Magnetic moments of Ba3CrAsSb2 (Cmce)

The starting structure is that of Ba3AlSb3 (Cmce), with Al replaced by Cr, and the Sb on one of its sites replaced by As.

VASP relaxed the atoms and the lattice in PBE, with PBE PAW potentials (Cr_pv, As, Sb, Ba_sv_GW), a 520 eV cutoff, Gaussian smearing of 0.1 eV and 4×4×2 k-points along the computed cell's own vectors. The spins are collinear and spin–orbit coupling is left out, so no moment has an orbital part. An atom's moment is the part within a sphere round it, so the atoms' moments needn't add up to the cell's. In a test, such moments on V to Ni lay typically 0.2 to 0.4 μB from measured ordered moments. In a test, a search of spin orders like the one below ended with antiparallel spins for three in four known antiferromagnets, and with parallel ones for seven in eight ferromagnets.

Computing times, on virtual CPUs of a shared Intel Xeon server
Method | k-points | Work | Runs | Total CPU time
PBE (VASP) | 4×4×2 | 1 cell of 28 atoms, relaxed | 5 | 20 h
A total includes any relaxation, mostly from another method's geometry, and further runs for band edges, spin states, other properties or references, whose cells and meshes can differ.

The PBE formation energy is against the pure elements, each relaxed by the same method, and has no fitted corrections. In a test on known compounds, such values lay typically 0.05 eV per atom from measured enthalpies, and over 0.18 in one case of ten. It doesn't show whether the crystal is stable against other compounds.

The crystal is orthorhombic (Cmce). Its 28-atom cell in extended XYZ format, in Å:
28
Lattice="10.4651 -3.5941 0 10.4651 3.5941 0 0 0 13.764" pbc="T T T"
Cr 8.966 0 6.882
Cr 1.499 0 0
Cr 11.964 0 6.882
Cr 19.431 0 0
As 10.465 1.501 5.65
As 10.465 -2.093 1.232
As 10.465 2.093 12.532
As 10.465 -1.501 8.114
Sb 13.686 -2.253 12.122
Sb 7.244 1.341 8.524
Sb 7.244 -1.341 5.24
Sb 13.686 2.253 1.642
Sb 7.244 2.253 1.642
Sb 13.686 -1.341 5.24
Sb 13.686 1.341 8.524
Sb 7.244 -2.253 12.122
Ba 14.112 1.39 12.008
Ba 6.818 -2.204 8.638
Ba 6.818 2.204 5.126
Ba 14.112 -1.39 1.756
Ba 6.818 -1.39 1.756
Ba 14.112 2.204 5.126
Ba 14.112 -2.204 8.638
Ba 6.818 1.39 12.008
Ba 10.465 2.534 9.084
Ba 10.465 -1.06 11.562
Ba 10.465 1.06 2.202
Ba 10.465 -2.534 4.68

Spin moments in μB, in the same order of atoms:
PBE: 3.03 3.03 3.03 3.03 −0.12 −0.12 −0.12 −0.12 −0.07 −0.07 −0.07 −0.07 −0.07 −0.07 −0.07 −0.07 0.00 0.00 0.00 0.00 0.00 0.00 0.00 0.00 0.01 0.01 0.01 0.01

Net spin moment of the 28-atom cell: PBE gives 12.00 μB
Formation energy: PBE gives −0.792 eV/atom
Volume: PBE gives 36.98 Å³ per atom

In PBE the state given has parallel spins, and no gap or one of under 0.1 eV. Its spins started with sizes of 3 μB on Cr. The crystal was first relaxed from a start with parallel spins, and two other patterns of signs were then tried at that geometry. The first state is the one given. The nearest other had antiparallel spins that cancel, and lay 12 meV per atom of Cr above it. An order that wasn't tried may lie lower. The relaxation kept the symmetry of the atoms and their starting spins. Any distortions of under 0.02 Å were then averaged out.